Lu3Sc3TaO12 (R3)

This crystal was modelled from Sc6TaO12 (R-3) by replacing 50% of the Sc by Lu in an ordered pattern.

How was it computed?
Structure relaxed by r2SCAN in our DFT code. Relaxed separately: the hybrid HSE06 (our DFT code) and PBEsol (our DFT code).

Computing times, on virtual CPUs of a shared AMD EPYC server
Method | k-points | One run
r2SCAN (our DFT code) | 5×5×5 | 2 min on 1 CPU
PBEsol (our DFT code) | 5×5×5 | 72 s on 1 CPU
r2SCAN (our DFT code, second run) | 5×5×5 | 85 s on 1 CPU
HSE03 (our DFT code) | 5×5×5 | 77 s on 8 CPUs
HSE06 (our DFT code) | 5×5×5 | 83 s on 8 CPUs
One run is the wall time to compute the 19-atom cell from scratch, at fixed geometry with those k-points, plus any analysis of its bands, orbitals and charges, which differs between methods.

HSE06 tends to make a metal's bands too wide and its moments too large, so a GGA is often nearer to measurement. The density of states is a broadened average over interpolated bands, and can be 20% or more from the value at the Fermi level itself. A review of the runs doubts the density of states, as the average over energy may be far from the value at the Fermi level itself, and can even change the other way.

What does the calculation predict?
Property | r2SCAN | HSE06 | PBEsol
Formation energy (eV/atom) | −3.606 | −3.407 | −3.383
Volume per atom (Å³) | 12.04 | 12.11 | 11.89
Bulk modulus (GPa) | n/a | n/a | 170
Density of states within 0.4 eV of E_F (states/eV per atom) | 0.53 | 0.47 | 0.54
Shear modulus (GPa) | n/a | n/a | 69
Debye temperature from elasticity (K) | n/a | n/a | 439

It has no band gap in r2SCAN, and the states at the Fermi level are mainly O p. It has none in HSE03 or HSE06 either. TM in the program VASP has no result, as its relaxation didn't settle in 14 steps.

What is known of its stability?
At 0 K, r2SCAN finds no imaginary vibration at the zone centre. Its r2SCAN energy of mixing from Sc6TaO12 and Lu6TaO12 in the R-3 structure is +8 meV/atom.

Where are the atoms?
The crystal is trigonal, R3 (No. 146, hexagonal axes), with a = 9.431 Å, c = 8.912 Å. Its sites are O 9b (0.1924, 0.0338, 0.114), 9b (0.4708, 0.3007, 0.216), 9b (0.2109, 0.0286, 0.607), 9b (0.1076, 0.6340, 0.067); Lu 9b (0.1192, 0.4084, 0.020); Sc 9b (0.0793, 0.6266, 0.312); Ta 3a (0, 0, 0.993).